Trigonal Sr3Hf2ZrO9 from first principles

The starting structure is that of SrHfO3 (Pm-3m), with 1/3 of the Hf replaced by Zr in one ordered arrangement.

How was it computed?
The geometry is from PBEsol (VASP, 520 eV cutoff) under symmetry constraints. Values from the machine-learned potential SevenNet-0 follow a separate relaxation.

Computing times, on virtual CPUs of a shared server
Method | k-points | One run
PBEsol (VASP) | 7×7×5 | 3.3 min on 2 CPUs
SevenNet-0 | n/a | under 1 s on 1 CPU
One run is the wall time to compute the 15-atom cell from scratch, at fixed geometry with those k-points, plus any analysis of its bands, orbitals and charges, which differs between methods.

A machine-learned potential finds that this structure, once disturbed, distorts and gains at least 24 meV per atom.

Where are the atoms?
data_Sr3Hf2ZrO9
_symmetry_space_group_name_H-M 'P-3m1'
_symmetry_Int_Tables_number 164
_cell_length_a 5.81
_cell_length_b 5.81
_cell_length_c 7.116
_cell_angle_alpha 90
_cell_angle_beta 90
_cell_angle_gamma 120
loop_
_atom_site_label
_atom_site_fract_x
_atom_site_fract_y
_atom_site_fract_z
O1 0 0.5 0
O2 0.1675 0.3351 0.3322
Sr1 0.6667 0.3333 0.3338
Sr2 0 0 0
Zr1 0 0 0.5
Hf1 0.3333 0.6667 0.1653

Hf has 6 O at 2.05 Å; Zr has 6 O at 2.07 Å.

What does the calculation predict?
Method | Band gap (eV) | Formation energy (eV/atom) | Volume per atom (Å³) | Harmonic-mean electron mass (m_e)
PBEsol | 3.53 | −3.436 | 13.87 | 0.475
SevenNet-0 | n/a | −3.341 | 14.40 | n/a

In PBEsol the gap is indirect; the valence edge is mainly O p; the conduction edge is mainly Hf d and Zr d.

What is known of its stability?
At 0 K, SevenNet-0 finds it unstable, with imaginary vibration at the zone centre (down to 116i cm⁻¹).